Pb4SnSe3Te2 (I4mm)

The starting structure is that of PbSe (Fm-3m), with 1/5 of the Pb replaced by Sn and 2/5 of the Se replaced by Te in one ordered arrangement.

Method
HSE06: hybrid DFT (VASP), gave the structure
r2SCAN: meta-GGA DFT (VASP), relaxed for itself
PET-OMAD-S: machine-learned potential, relaxed for itself

Computing times, on virtual CPUs of a shared AMD EPYC server
Method | k-points | One run
HSE06 (VASP) | 3×3×3 | 6.3 min on 16 CPUs
r2SCAN (VASP) | 6×6×6 | 3.5 min on 2 CPUs
MS2 (VASP) | 6×6×6 | 6.1 min on 1 CPU
TASK (VASP) | 6×6×6 | 3.7 min on 2 CPUs
sX-LDA (VASP) | 3×3×3 | 7 min on 16 CPUs
PET-OMAD-S | n/a | under 1 s on 1 CPU
One run is the wall time to compute the 10-atom cell from scratch, at fixed geometry with those k-points, plus any analysis of its bands, orbitals and charges, which differs between methods. Semilocal runs correct the energies, forces and stresses of HSE06 (VASP) for a coarse k-mesh, and a single run's time leaves them out.

A machine-learned potential finds that this structure, once disturbed, distorts and gains at least 6 meV per atom. Spin-orbit coupling is left out of the properties listed below, though the crystal holds Pb and Te. The HSE06 k-mesh is coarse, which can put its gap about 0.1 eV off.

Structure
The crystal is tetragonal (I4mm). Its primitive cell in extended XYZ format, in Å:
10
Lattice="-4.4528 0 0 0 -4.4528 0 -2.2264 2.2264 15.7618" pbc="T T T"
Se -2.226 -2.226 6.167
Se -4.453 0 3.01
Se -2.226 -2.226 0.053
Sn -4.453 0 0.172
Te -2.226 -2.226 12.575
Te -4.453 0 9.365
Pb -4.453 0 12.854
Pb -2.226 -2.226 9.416
Pb -4.453 0 6.248
Pb -2.226 -2.226 3.187

Stability
The polar vibrations of monochalcogenides of Ge, Sn or Pb are sensitive to the pseudopotential, the basis and, with a narrow gap or none, the k-mesh. Under one functional, two programs can differ on them by tens of cm⁻¹, and even on whether the cell is stable, so a difference between methods needn't come from the functional. At 0 K, PBEsol in the program VASP finds it unstable, with imaginary vibration at the zone centre (down to 56i cm⁻¹).

Properties
Band gap (eV): HSE06 gives 0.66, r2SCAN gives 0.59
Formation energy (eV/atom): HSE06 gives −0.488, r2SCAN gives −0.531, PET-OMAD-S gives −0.425
Volume per atom (Å³): HSE06 gives 31.25, r2SCAN gives 31.53, PET-OMAD-S gives 30.14
Harmonic-mean electron mass (m_e): r2SCAN gives 0.300
Harmonic-mean hole mass (m_e): r2SCAN gives 0.19
Highest TO phonon at Γ (cm⁻¹): PET-OMAD-S gives 138

In HSE06 the gap is direct. PBEsol in the program VASP disagrees on the band gap, giving 0.09 eV. TASK in the program VASP disagrees on the band gap, giving 1.09 eV.